Tetragonal Nd2ZnO4 from first principles

This crystal was built from Nd2NiO4 (I4/mmm) by replacing Ni by Cu, then replacing Cu by Zn.

The geometry is from PBE (420 eV cutoff) under symmetry constraints. Values from the machine-learned potential SevenNet-0 follow a separate relaxation.

Computing times, on virtual CPUs of a shared Intel Xeon (Granite Rapids) server
Method | k-points | One run
PBE | 10×10×10 | 90 s on 4 CPUs
SevenNet-0 | n/a | under 1 s on 1 CPU
One run is the wall time to compute the 7-atom cell from scratch, at fixed geometry with those k-points, plus any analysis of its bands, orbitals and charges, which differs between methods.

A machine-learned potential finds that this structure, once disturbed, distorts and gains at least 56 meV per atom. The density of states is a broadened average over interpolated bands, and can be 20% or more from the value at the Fermi level itself. The orbitals' densities at the program's own Fermi level add up to more than the PBE density of states. Two such values in three are over 10% too low, and some by half. PBE often misses the gap of magnetic compounds like this one. PBE: Without U the 4f levels lie too near the Fermi level. Bulk Nd2ZnO4 was computed with parallel spins. At its relaxed geometry under PBE, the lower of two antiparallel starts ends within 15 meV per magnetic atom, so the true order is left open.

The crystal is tetragonal (I4/mmm). Its primitive cell in POSCAR format:
Nd2ZnO4
1.0
-3.8863 0 0
0 3.8863 0
1.9432 -1.9432 -6.2295
O Zn Nd
4 1 2
Direct
0 0.5 0
0.5 0 0
0.1844 0.1844 0.3688
0.8156 0.8156 0.6312
0 0 0
0.3617 0.3617 0.7233
0.6383 0.6383 0.2767

At 0 K, SevenNet-0 finds it unstable, with imaginary vibration at the zone centre (down to 130i cm⁻¹).

Formation energy (eV/atom): PBE gives −2.611
Spin moment per atom (μB): PBE gives 0.87
Volume per atom (Å³): PBE gives 13.44, SevenNet-0 gives 13.56
Density of states at E_F (states/eV per atom): PBE gives 0.26

It has no band gap in PBE, and the states at the Fermi level are mainly Nd f.